Relaxed structures: Al2S3

In Al2S3, every S atom was replaced by O, Se or Te. Each began in the structure of Al2S3, and the atoms and the lattice relaxed within its symmetry.

Al2O3 (P61), relaxed in PBE:
{"group": "P6_1", "cell": {"a": 5.593, "c": 13.799}, "sites": [["Al", "6a", 0.0179, 0.3755, 0.3851], ["Al", "6a", 0.0317, 0.3004, 0.0197], ["O", "6a", 0.0187, 0.3295, 0.8782], ["O", "6a", 0.0799, 0.3018, 0.1551], ["O", "6a", 0.0827, 0.6562, 0.0126]]}

Al2Se3 (P61), relaxed in PBE:
{"group": "P6_1", "cell": {"a": 6.943, "c": 18.376}, "sites": [["Al", "6a", 0.0031, 0.3481, 0.3832], ["Al", "6a", 0.0083, 0.3099, 0.0164], ["Se", "6a", 0.0019, 0.3363, 0.5154], ["Se", "6a", 0.0432, 0.3585, 0.1622], ["Se", "6a", 0.0449, 0.712, 0.3734]]}

Al2Te3 (P61), relaxed in PBE:
{"group": "P6_1", "cell": {"a": 7.501, "c": 20.283}, "sites": [["Al", "6a", 0.0017, 0.3421, 0.3846], ["Al", "6a", 0.0039, 0.3094, 0.0144], ["Te", "6a", 0.0132, 0.338, 0.5161], ["Te", "6a", 0.0385, 0.3613, 0.1631], ["Te", "6a", 0.0507, 0.7139, 0.3725]]}

Al2Se3 (P61), held on the lattice of Al2S3, relaxed in PBE:
{"group": "P6_1", "cell": {"a": 6.625, "c": 17.325}, "sites": [["Al", "6a", 0.011, 0.6885, 0.5172], ["Al", "6a", 0.0115, 0.3368, 0.3796], ["Se", "6a", 0.0218, 0.3629, 0.1688], ["Se", "6a", 0.0438, 0.3395, 0.517], ["Se", "6a", 0.0648, 0.7148, 0.3681]]}
